Relaxed structures: AuAg2

In AuAg2, one Ag atom in 16 (next to 8 Ag and 4 Au) was replaced by Cu, Zn or Cd. All runs used one cell of 24 atoms, in which the atoms and the lattice relaxed.

Cu substituting for Ag (next to 8 Ag and 4 Au) in AuAg2 (Fddd), 1 in 16, relaxed in r2SCAN:
24
Lattice="-4.174 4.1459 0 4.1754 4.1472 0 -2.0877 -2.0736 -11.8871" pbc="T T T"
Au 0 0 -9.917
Ag -2.087 2.073 -9.874
Ag 2.088 2.074 -9.885
Au 0.001 4.147 -9.858
Ag -2.068 -0.002 -7.879
Au 0.001 2.017 -7.859
Au -4.175 2.129 -7.859
Ag -2.106 4.148 -7.879
Cu 0 0 -5.948
Ag -2.087 2.073 -5.944
Ag 2.088 2.074 -5.943
Ag 0.001 4.147 -5.941
Au 0 2.013 -4.028
Ag -2.11 4.147 -4.008
Ag 2.111 4.146 -4.008
Au 0.001 6.28 -4.028
Ag 0 0 -1.972
Au -2.087 2.073 -2.003
Au 2.088 2.074 -1.998
Ag 0.001 4.147 -2.039
Ag -0.007 2.081 -0.001
Ag -2.079 4.139 0.001
Ag 2.08 4.154 0.001
Ag 0.008 6.212 -0.001

Cu substituting for Ag (next to 8 Ag and 4 Au) in AuAg2 (Fddd), 1 in 16, relaxed in PBEsol:
24
Lattice="-4.1145 4.0952 0 4.1192 4.0999 0 -2.0596 -2.05 -11.7796" pbc="T T T"
Ag -4.109 2.04 -11.778
Ag -0.005 2.055 -11.778
Au 0 0 -9.826
Ag -2.057 2.048 -9.787
Ag 2.06 2.05 -9.796
Au 0.002 4.098 -9.776
Ag -2.039 -0.002 -7.812
Au 0.002 2.002 -7.794
Au -4.116 2.093 -7.794
Ag -2.076 4.098 -7.812
Cu 0 0 -5.895
Ag -2.057 2.048 -5.888
Ag 2.06 2.05 -5.888
Ag 0.002 4.098 -5.89
Au 0.001 1.999 -3.986
Ag -2.078 4.097 -3.968
Ag 2.082 4.098 -3.968
Au 0.003 6.197 -3.986
Ag 0 0 -1.958
Au -2.057 2.048 -1.983
Au 2.06 2.05 -1.978
Ag 0.002 4.098 -2.013
Ag -0.005 2.055 -0.002
Ag 0.01 6.14 -0.002

Cu substituting for Ag (next to 8 Ag and 4 Au) in AuAg2 (Fddd), 1 in 16, relaxed in HSE06:
24
Lattice="-4.2051 4.1859 0 4.2055 4.1862 0 -2.1027 -2.0931 -11.8831" pbc="T T T"
Ag -4.198 2.086 -11.881
Ag -0.007 2.1 -11.881
Au 0 0 -9.906
Ag -2.103 2.093 -9.867
Ag 2.103 2.093 -9.878
Au 0 4.186 -9.854
Ag -2.079 -0.002 -7.883
Au 0.001 2.045 -7.867
Au -4.206 2.141 -7.867
Ag -2.126 4.188 -7.883
Cu 0 0 -5.947
Ag -2.103 2.093 -5.94
Ag 2.103 2.093 -5.94
Ag 0 4.186 -5.941
Au 0 2.041 -4.016
Ag -2.129 4.187 -4
Ag 2.129 4.185 -4
Au 0 6.331 -4.016
Ag 0 0 -1.978
Au -2.103 2.093 -2.009
Au 2.103 2.093 -2.002
Ag 0 4.186 -2.037
Ag -0.006 2.101 -0.003
Ag 0.007 6.271 -0.003

Zn substituting for Ag (next to 8 Ag and 4 Au) in AuAg2 (Fddd), 1 in 16, relaxed in r2SCAN:
24
Lattice="-4.1593 4.1176 0 4.1629 4.1212 0 -2.0814 -2.0606 -12.0638" pbc="T T T"
Au 0 0 -10.074
Ag -2.08 2.059 -10.027
Ag 2.081 2.061 -10.036
Au 0.002 4.119 -10.029
Ag -2.087 -0.002 -8.017
Au 0.001 2.001 -7.986
Au -4.16 2.117 -7.986
Ag -2.073 4.12 -8.017
Zn 0 0 -6.04
Ag -2.08 2.059 -6.031
Ag 2.081 2.061 -6.031
Ag 0.002 4.119 -6.03
Au 0.001 1.996 -4.077
Au 0.003 6.243 -4.077
Ag -2.076 4.119 -4.046
Ag 2.08 4.12 -4.046
Ag 0 0 -1.993
Au -2.08 2.059 -2.024
Au 2.081 2.061 -2.022
Ag 0.002 4.119 -2.046
Ag -0.004 2.066 -0.003
Ag -2.073 4.114 0.001
Ag 2.076 4.125 0.001
Ag 0.007 6.173 -0.003

Zn substituting for Ag (next to 8 Ag and 4 Au) in AuAg2 (Fddd), 1 in 16, relaxed in PBEsol:
24
Lattice="-4.1132 4.0818 0 4.1157 4.0843 0 -2.0579 -2.0421 -11.8834" pbc="T T T"
Ag -4.108 2.035 -11.881
Ag -0.005 2.046 -11.881
Au 0 0 -9.921
Ag -2.057 2.041 -9.879
Ag 2.058 2.042 -9.889
Au 0.001 4.083 -9.883
Ag -2.057 -0.002 -7.899
Au 0.001 1.994 -7.876
Au -4.114 2.088 -7.876
Ag -2.056 4.084 -7.899
Zn 0 0 -5.95
Ag -2.057 2.041 -5.939
Ag 2.058 2.042 -5.939
Ag 0.001 4.083 -5.942
Au 0.001 1.99 -4.006
Ag -2.06 4.083 -3.984
Ag 2.063 4.083 -3.984
Au 0.002 6.176 -4.006
Ag 0 0 -1.965
Au -2.057 2.041 -1.994
Au 2.058 2.042 -1.989
Ag 0.001 4.083 -2.012
Ag -0.004 2.048 -0.004
Ag 0.006 6.118 -0.004

Zn substituting for Ag (next to 8 Ag and 4 Au) in AuAg2 (Fddd), 1 in 16, relaxed in HSE06:
24
Lattice="-4.1879 4.1529 0 4.1933 4.1583 0 -2.0966 -2.0791 -12.0572" pbc="T T T"
Ag -4.183 2.07 -12.054
Ag -0.005 2.083 -12.054
Au 0 0 -10.061
Ag -2.094 2.076 -10.017
Ag 2.097 2.079 -10.028
Au 0.003 4.156 -10.019
Ag -2.098 -0.003 -8.019
Au 0.002 2.024 -7.99
Au -4.19 2.129 -7.99
Ag -2.09 4.156 -8.019
Zn 0 0 -6.039
Ag -2.094 2.076 -6.025
Ag 2.097 2.079 -6.025
Ag 0.003 4.156 -6.03
Au 0.002 2.02 -4.065
Au 0.004 6.291 -4.065
Ag -2.095 4.155 -4.038
Ag 2.1 4.156 -4.038
Ag 0 0 -1.997
Au -2.094 2.076 -2.03
Au 2.097 2.079 -2.025
Ag 0.003 4.156 -2.047
Ag -0.003 2.084 -0.005
Ag 0.009 6.227 -0.005

Cd substituting for Ag (next to 8 Ag and 4 Au) in AuAg2 (Fddd), 1 in 16, relaxed in r2SCAN:
24
Lattice="-4.1638 4.1535 0 4.1685 4.1581 0 -2.0842 -2.0791 -12.1052" pbc="T T T"
Au 0 0 -10.105
Ag -2.082 2.077 -10.094
Ag 2.084 2.079 -10.094
Au 0.002 4.156 -10.11
Ag -2.102 -0.002 -8.086
Au -4.165 2.08 -8.074
Au 0.001 2.074 -8.074
Ag -2.061 4.155 -8.086
Cd 0 0 -6.056
Ag -2.082 2.077 -6.052
Ag 2.084 2.079 -6.051
Ag 0.002 4.156 -6.053
Au 0.001 2.07 -4.03
Ag -2.063 4.154 -4.019
Ag 2.068 4.158 -4.019
Au 0.004 6.241 -4.03
Ag 0 0 -2.005
Au -2.082 2.077 -2.004
Au 2.084 2.079 -2.006
Ag 0.002 4.156 -2.002
Ag 0.002 2.077 -0.002
Ag -2.081 4.156 0.001
Ag 2.086 4.156 0.001
Ag 0.002 6.234 -0.002

Cd substituting for Ag (next to 8 Ag and 4 Au) in AuAg2 (Fddd), 1 in 16, relaxed in PBEsol:
24
Lattice="-4.1175 4.1129 0 4.1213 4.1168 0 -2.0606 -2.0584 -11.928" pbc="T T T"
Ag -4.119 2.057 -11.926
Ag 0.002 2.056 -11.926
Au 0 0 -9.955
Au 0.002 4.115 -9.964
Ag -2.059 2.056 -9.946
Ag 2.061 2.058 -9.947
Ag -2.075 -0.001 -7.969
Au -4.119 2.055 -7.96
Au 0.001 2.057 -7.96
Ag -2.042 4.114 -7.969
Cd 0 0 -5.969
Ag -2.059 2.056 -5.961
Ag 2.061 2.058 -5.96
Ag 0.002 4.115 -5.966
Au 0.001 2.055 -3.968
Ag -2.044 4.114 -3.959
Ag 2.048 4.116 -3.959
Au 0.003 6.175 -3.968
Ag 0 0 -1.977
Au -2.059 2.056 -1.974
Au 2.061 2.058 -1.975
Ag 0.002 4.115 -1.972
Ag 0.002 2.057 -0.003
Ag 0.001 6.173 -0.003

Cd substituting for Ag (next to 8 Ag and 4 Au) in AuAg2 (Fddd), 1 in 16, relaxed in HISS:
24
Lattice="-4.1953 4.1816 0 4.2025 4.1888 0 -2.1012 -2.0944 -12.0906" pbc="T T T"
Ag -4.197 2.089 -12.086
Ag 0.001 2.092 -12.086
Au 0 0 -10.086
Ag -2.098 2.091 -10.075
Ag 2.101 2.094 -10.076
Au 0.004 4.185 -10.086
Ag -2.118 -0.002 -8.081
Au -4.197 2.096 -8.068
Au 0.002 2.086 -8.068
Ag -2.078 4.184 -8.081
Cd 0 0 -6.053
Ag -2.098 2.091 -6.041
Ag 2.101 2.094 -6.04
Ag 0.004 4.185 -6.048
Au 0.002 2.082 -4.022
Ag -2.079 4.183 -4.01
Ag 2.087 4.187 -4.01
Au 0.005 6.288 -4.022
Ag 0 0 -2.008
Au -2.098 2.091 -2.01
Au 2.101 2.094 -2.011
Ag 0.004 4.185 -2.01
Ag 0.002 2.093 -0.005
Ag 0.005 6.278 -0.005

Cd substituting for Ag (next to 8 Ag and 4 Au) in AuAg2 (Fddd), 1 in 16, relaxed in HSE06:
24
Lattice="-4.1944 4.1828 0 4.2015 4.1899 0 -2.1007 -2.095 -12.1036" pbc="T T T"
Ag -4.196 2.09 -12.101
Ag 0.002 2.092 -12.101
Au 0 0 -10.097
Ag -2.097 2.091 -10.087
Ag 2.101 2.095 -10.088
Au 0.004 4.186 -10.102
Ag -2.118 -0.002 -8.09
Au -4.196 2.094 -8.078
Au 0.002 2.089 -8.078
Ag -2.077 4.185 -8.09
Cd 0 0 -6.058
Ag 0.004 4.186 -6.054
Ag -2.097 2.091 -6.048
Ag 2.101 2.095 -6.048
Au 0.002 2.085 -4.025
Ag -2.079 4.184 -4.013
Ag 2.086 4.189 -4.013
Au 0.005 6.287 -4.025
Ag 0 0 -2.009
Au -2.097 2.091 -2.01
Au 2.101 2.095 -2.011
Ag 0.004 4.186 -2.008
Ag 0.002 2.093 -0.004
Ag 0.005 6.28 -0.004
